Computed properties of ZrSn3S7Te (P3m1)

This crystal was modelled from HfSn3S7Te (P3m1; itself made from SnS2 by substitution) by replacing Hf by Zr.

r2SCAN+rVV10: meta-GGA DFT (VASP), gave the structure
HSE06: hybrid DFT (VASP), at the r2SCAN+rVV10 geometry
rev-vdW-DF2: plane-wave DFT (VASP), relaxed for itself

Computing times, on virtual CPUs of a shared Intel Xeon server
Method | k-points | One run
r2SCAN+rVV10 (VASP) | 10×10×2 | 5.8 min on 8 CPUs
rev-vdW-DF2 (VASP) | 10×10×2 | 2.1 min on 8 CPUs
HSE06 (VASP) | 10×10×2 | 63 min on 16 CPUs
One run is the wall time to compute the 12-atom cell from scratch, at fixed geometry with those k-points, plus any analysis of its bands, orbitals and charges, which differs between methods. HSE06 (VASP) takes its exact exchange from every second k-point along each axis.

The formation energy's elemental references include the S8 molecule. HSE06 tends to make a metal's bands too wide and its moments too large, so a GGA is often nearer to measurement. The density of states is a broadened average over interpolated bands, and can be 20% or more from the value at the Fermi level itself.

data_ZrSn3S7Te
_symmetry_space_group_name_H-M 'P3m1'
_symmetry_Int_Tables_number 156
_cell_length_a 3.713
_cell_length_b 3.713
_cell_length_c 24.235
_cell_angle_alpha 90
_cell_angle_beta 90
_cell_angle_gamma 120
loop_
_atom_site_label
_atom_site_fract_x
_atom_site_fract_y
_atom_site_fract_z
S1 0.6667 0.3333 0.3842
S2 0.3333 0.6667 0.1135
S3 0 0 0.9938
S4 0.6667 0.3333 0.8701
S5 0.3333 0.6667 0.6272
S6 0 0 0.5096
S7 0 0 0.7507
Sn1 0.3333 0.6667 0.3244
Sn2 0.6667 0.3333 0.0533
Sn3 0.3333 0.6667 0.8104
Te1 0 0 0.2445
Zr1 0.6667 0.3333 0.5684

Formation energy (eV/atom): r2SCAN+rVV10 gives −0.810, rev-vdW-DF2 gives −0.731
Volume per atom (Å³): r2SCAN+rVV10 gives 24.11, rev-vdW-DF2 gives 23.94
Density of states within 0.4 eV of E_F (states/eV per atom): r2SCAN+rVV10 gives 0.17, HSE06 gives 0.11, rev-vdW-DF2 gives 0.22

It has no band gap in r2SCAN+rVV10. It has none in HSE06 either.